Computed properties of Ir2Ni6GeSi7 (Pm)

The starting structure is that of NiSi (Pnma), with 1/8 of the Si replaced by Ge and 1/4 of the Ni replaced by Ir in one ordered arrangement.

The geometry is from r2SCAN (VASP, 500 eV cutoff) under symmetry constraints. Values from PBEsol (VASP) and the machine-learned potential SevenNet-l3i5 follow a separate relaxation.

Computing times, on virtual CPUs of a shared Intel Xeon server
Method | k-points | One run
r2SCAN (VASP) | 6×9×3 | not given
r2SCAN (GPAW) | 6×9×3 | 18 min on 8 CPUs
PBEsol (VASP) | 6×9×3 | not given
LAK (VASP) | 6×9×3 | not given
SevenNet-l3i5 | n/a | under 1 s on 1 CPU
One run is the wall time to compute the 16-atom cell from scratch, at fixed geometry with those k-points, plus any analysis of its bands, orbitals and charges, which differs between methods.

The properties listed below are for a state with no moment on Ni. The density of states is a broadened average over interpolated bands, and can be 20% or more from the value at the Fermi level itself. The k-mesh alone can make changes of about 3% in the density of states, so its trend here is hardly resolved.

The crystal is monoclinic (Pm). Its primitive cell in extended XYZ format, in Å:
16
Lattice="5.1971 0 0.0006 0 3.4127 0 -0.0391 0 11.5235" pbc="T T T"
Si 4.23 1.706 3.457
Si 0.947 0 2.528
Si 1.654 1.706 5.263
Si 3.521 0 0.506
Si 0.931 0 8.033
Si 1.598 1.706 11.079
Si 3.518 0 6.205
Ni 2.634 0 4.02
Ni 2.564 1.706 1.837
Ni 0.025 0 4.702
Ni 2.531 1.706 7.428
Ni -0.022 0 10.396
Ni 5.156 1.706 6.779
Ge 4.275 1.706 9.016
Ir 5.159 1.706 1.178
Ir 2.543 0 9.764

Method | Formation energy (eV/atom) | Volume per atom (Å³) | Bulk modulus (GPa) | Density of states within 0.4 eV of E_F (states/eV per atom)
r2SCAN | −0.512 | 12.77 | n/a | 0.25
PBEsol | −0.593 | 12.66 | n/a | 0.27
SevenNet-l3i5 | −0.534 | 12.99 | 179 | n/a

It has no band gap in r2SCAN.

At 0 K, SevenNet-l3i5 finds no imaginary vibration in a supercell of 64 atoms.